Relaxed structures: CaNiGeH

In CaNiGeH, every Ni atom was replaced by Cu, Zn or Pt. Each began in the structure of CaNiGeH, and the atoms and the lattice relaxed within its symmetry.

CaNiGeH (P4/nmm), relaxed in r2SCAN (our DFT code):
{"group": "P4/nmm", "origin": 2, "cell": {"a": 3.96, "c": 7.804}, "sites": [["Ca", "2c", 0.25, 0.25, 0.652], ["Ge", "2c", 0.25, 0.25, 0.155], ["H", "2b", 0.25, 0.75, 0.5], ["Ni", "2a", 0.25, 0.75, 0]]}

CaNiGeH (P4/nmm), relaxed in BEEF-vdW (VASP):
{"group": "P4/nmm", "origin": 2, "cell": {"a": 4.037, "c": 7.836}, "sites": [["Ca", "2c", 0.25, 0.25, 0.6525], ["Ge", "2c", 0.25, 0.25, 0.1567], ["H", "2b", 0.25, 0.75, 0.5], ["Ni", "2a", 0.25, 0.75, 0]]}

CaCuGeH (P4/nmm), relaxed in PBEsol (our DFT code):
{"group": "P4/nmm", "origin": 2, "cell": {"a": 4.036, "c": 7.384}, "sites": [["Ca", "2c", 0.25, 0.25, 0.652], ["Cu", "2a", 0.25, 0.75, 0], ["Ge", "2c", 0.25, 0.25, 0.1758], ["H", "2b", 0.25, 0.75, 0.5]]}

CaCuGeH (P4/nmm), relaxed in BEEF-vdW (VASP):
{"group": "P4/nmm", "origin": 2, "cell": {"a": 4.136, "c": 7.69}, "sites": [["Ca", "2c", 0.25, 0.25, 0.6517], ["Cu", "2a", 0.25, 0.75, 0], ["Ge", "2c", 0.25, 0.25, 0.1701], ["H", "2b", 0.25, 0.75, 0.5]]}

CaZnGeH (P4/nmm), relaxed in r2SCAN (our DFT code):
{"group": "P4/nmm", "origin": 2, "cell": {"a": 4.031, "c": 8.037}, "sites": [["Ca", "2c", 0.25, 0.25, 0.6388], ["Ge", "2c", 0.25, 0.25, 0.1942], ["H", "2b", 0.25, 0.75, 0.5], ["Zn", "2a", 0.25, 0.75, 0]]}

CaZnGeH (P4/nmm), relaxed in PBEsol (our DFT code):
{"group": "P4/nmm", "origin": 2, "cell": {"a": 4.032, "c": 7.636}, "sites": [["Ca", "2c", 0.25, 0.25, 0.6428], ["Ge", "2c", 0.25, 0.25, 0.2048], ["H", "2b", 0.25, 0.75, 0.5], ["Zn", "2a", 0.25, 0.75, 0]]}

CaZnGeH (P4/nmm), relaxed in BEEF-vdW (VASP) (doubtful: it relaxed to a cell whose proportions differ from the given one's by over 8%):
{"group": "P4/nmm", "origin": 2, "cell": {"a": 3.997, "c": 8.836}, "sites": [["Ca", "2c", 0.25, 0.25, 0.6346], ["Ge", "2c", 0.25, 0.25, 0.1911], ["H", "2b", 0.25, 0.75, 0.5], ["Zn", "2a", 0.25, 0.75, 0]]}

CaPtGeH (P4/nmm), relaxed in PBEsol (our DFT code):
{"group": "P4/nmm", "origin": 2, "cell": {"a": 4.058, "c": 7.603}, "sites": [["Ca", "2c", 0.25, 0.25, 0.643], ["Ge", "2c", 0.25, 0.25, 0.1956], ["H", "2b", 0.25, 0.75, 0.5], ["Pt", "2a", 0.25, 0.75, 0]]}

CaPtGeH (P4/nmm), relaxed in BEEF-vdW (VASP):
{"group": "P4/nmm", "origin": 2, "cell": {"a": 4.216, "c": 7.751}, "sites": [["Ca", "2c", 0.25, 0.25, 0.6442], ["Ge", "2c", 0.25, 0.25, 0.1836], ["H", "2b", 0.25, 0.75, 0.5], ["Pt", "2a", 0.25, 0.75, 0]]}

CaZnGeH (P4/nmm), held on the lattice of CaNiGeH, relaxed in r2SCAN (our DFT code):
{"group": "P4/nmm", "origin": 2, "cell": {"a": 3.96, "c": 7.805}, "sites": [["Ca", "2c", 0.25, 0.25, 0.6394], ["Ge", "2c", 0.25, 0.25, 0.2004], ["H", "2b", 0.25, 0.75, 0.5], ["Zn", "2a", 0.25, 0.75, 0]]}

CaZnGeH (P4/nmm), held on the lattice of CaNiGeH, relaxed in PBEsol (our DFT code):
{"group": "P4/nmm", "origin": 2, "cell": {"a": 3.943, "c": 7.56}, "sites": [["Ca", "2c", 0.25, 0.25, 0.6429], ["Ge", "2c", 0.25, 0.25, 0.2087], ["H", "2b", 0.25, 0.75, 0.5], ["Zn", "2a", 0.25, 0.75, 0]]}

CaZnGeH (P4/nmm), held on the lattice of CaNiGeH, relaxed in BEEF-vdW (VASP):
{"group": "P4/nmm", "origin": 2, "cell": {"a": 4.037, "c": 7.836}, "sites": [["Ca", "2c", 0.25, 0.25, 0.6397], ["Ge", "2c", 0.25, 0.25, 0.2041], ["H", "2b", 0.25, 0.75, 0.5], ["Zn", "2a", 0.25, 0.75, 0]]}
